Computed properties of Zn5S2Se2Te (I-4m2)

The starting structure is that of Zn5Se4Te (I-4m2), with half of the Se replaced by S in one ordered arrangement.

The geometry is from PBE (VASP, 450 eV cutoff) under symmetry constraints. Single-point runs followed with the hybrid HSE06 (VASP). Values from the machine-learned potential SevenNet-l3i5+D3(BJ) follow a separate relaxation.

Computing times, on virtual CPUs of a shared server
Method | k-points | One run
PBE (VASP) | 6×6×6 | 5.2 min on 1 CPU
HSE06 (VASP) | 3×3×3 | 5.7 min on 8 CPUs
SevenNet-l3i5+D3(BJ) | n/a | under 1 s on 1 CPU
One run is the wall time to compute the 10-atom cell from scratch, at fixed geometry with those k-points, plus any analysis of its bands, orbitals and charges, which differs between methods.

Spin-orbit coupling is left out of the properties listed below, though the crystal holds Te. The formation energy's elemental references include the S8 molecule.

The crystal is tetragonal (I-4m2). Its primitive cell in fractional coordinates:
a, b, c = 4.05, 4.05, 14.476 Å; α, β, γ = 98.04°, 81.96°, 90°
S 0.5451 0.9549 0.9099
S 0.9549 0.5451 0.0901
Zn 0.8084 0.1916 0.3831
Zn 0.1916 0.8084 0.6169
Zn 0.5902 0.4098 0.8195
Zn 0 0 0
Zn 0.4098 0.5902 0.1805
Se 0.1409 0.3591 0.7182
Se 0.3591 0.1409 0.2818
Te 0.75 0.75 0.5

Property | PBE | HSE06 | SevenNet-l3i5+D3(BJ)
Band gap (eV) | 1.01 | 2.04 | n/a
Formation energy (eV/atom) | −0.668 | n/a | −0.678
Volume per atom (Å³) | 23.27 | n/a | 22.43
Bulk modulus (GPa) | 58 | n/a | 68
Harmonic-mean electron mass (m_e) | 0.107 | n/a | n/a
Shear modulus (GPa) | 28 | n/a | 22
Debye temperature from elasticity (K) | 279 | n/a | 250
Highest TO phonon at Γ (cm⁻¹) | 289 | n/a | 296

In PBE the gap is direct; the valence edge is mainly Te p and Se p. The force field Stillinger-Weber disagrees on the highest TO phonon at Γ, giving 443 cm⁻¹.

At 0 K, PBE finds no imaginary vibration at the zone centre.